Computed properties of Al5N2P2As (Imm2)

Al5N2P2As was built from Ga5N2P2As (Imm2; itself made from GaP by substitution) by replacing Ga by Al.

Method
The geometry is from r2SCAN (our DFT code, 500 eV cutoff) under symmetry constraints. Single-point runs followed with the hybrid HSE06 (VASP). Values from PBEsol (our DFT code) follow a separate relaxation.

Computing times, on virtual CPUs of a shared AMD EPYC server
Method | k-points | One run
r2SCAN (our DFT code) | 7×7×7 | 65 s on 1 CPU
PBEsol (our DFT code) | 7×7×7 | 40 s on 1 CPU
r2SCANh (VASP) | 4×4×4 | not given
HSE06 (VASP) | 4×4×4 | not given
One run is the wall time to compute the 10-atom cell from scratch, at fixed geometry with those k-points, plus any analysis of its bands, orbitals and charges, which differs between methods.

The formation energy's elemental references include orthorhombic P.

Properties
Property | Method and value
Band gap (eV) | r2SCAN gives 1.49, HSE06 gives 1.86, PBEsol gives 1.07
Formation energy (eV/atom) | r2SCAN gives −0.812, PBEsol gives −0.677
Volume per atom (Å³) | r2SCAN gives 16.06, PBEsol gives 16.01
Mean static permittivity | PBEsol gives 12.7
Bulk modulus (GPa) | PBEsol gives 114

In r2SCAN the gap is indirect; the valence edge is mainly As p and Al p; the conduction edge is mainly Al p. mBJ in the program VASP has no result, as it failed a test of convergence.

Stability
At 0 K, r2SCAN finds no imaginary vibration at the zone centre.

Structure
Orthorhombic, Imm2 (No. 44), with a = 3.630 Å, b = 3.631 Å, c = 24.370 Å
N 2b (1/2, 0, 0.2669), 2b (0, 1/2, 0.3300)
P 2b (0, 1/2, 0.1708), 2b (1/2, 0, 0.0522)
Al 2a (0, 0, 0.9928), 2a (0, 0, 0.6116), 2a (0, 0, 0.2302), 2a (0, 0, 0.7985), 2a (0, 0, 0.3670)
As 2b (1/2, 0, 0.4301)